Relaxed structures: HfSnS2Se2

Sheets with different numbers of (100) layers were taken from layered HfSnS2Se2, stacked as in the bulk. Indices refer to the conventional cell of the ordered crystal (P2/m). Each sheet stands free in vacuum, and its atoms and in-plane lattice relaxed.

A sheet of HfSnS2Se2 (P2/m), 1 layer, relaxed in PBE+D3(BJ) (GPAW):
6
Lattice="3.687 0 0 0 6.5359 0 0 0 16.2213" pbc="T T F"
Se 1.843 1.075 6.484
S 0 4.3 6.682
Sn 0 0 8.111
Hf 1.843 3.268 8.111
S 0 2.236 9.539
Se 1.843 5.461 9.737

A sheet of HfSnS2Se2 (P2/m), 2 layers, relaxed in PBE+D3(BJ) (GPAW):
12
Lattice="3.6852 0 0 0 6.5409 0 0 0 22.1311" pbc="T T F"
Se 1.843 1.093 6.459
S 0 4.304 6.643
Hf 1.843 3.289 8.086
Sn 0 6.539 8.068
S 0 2.254 9.506
Se 1.843 5.477 9.699
Se 1.843 1.392 12.432
S 0 4.616 12.625
Hf 1.843 3.58 14.046
Sn 0 0.331 14.063
S 0 2.566 15.488
Se 1.843 5.777 15.672

A sheet of HfSnS2Se2 (P2/m), 3 layers, relaxed in PBE+D3(BJ) (GPAW):
18
Lattice="3.6866 0 0 0 6.543 0 0 0 28.0409" pbc="T T F"
Se 1.843 1.11 6.445
S 0 4.324 6.63
Sn 0 0.018 8.056
Hf 1.843 3.308 8.069
S 0 2.274 9.491
Se 1.843 5.497 9.683
Se 1.843 1.411 12.407
S 0 4.618 12.587
Sn 0 0.329 14.02
Hf 1.843 3.6 14.02
S 0 2.582 15.453
Se 1.843 5.79 15.634
Se 1.843 1.704 18.358
S 0 4.926 18.549
Sn 0 0.64 19.985
Hf 1.843 3.893 19.972
S 0 2.876 21.411
Se 1.843 6.09 21.596
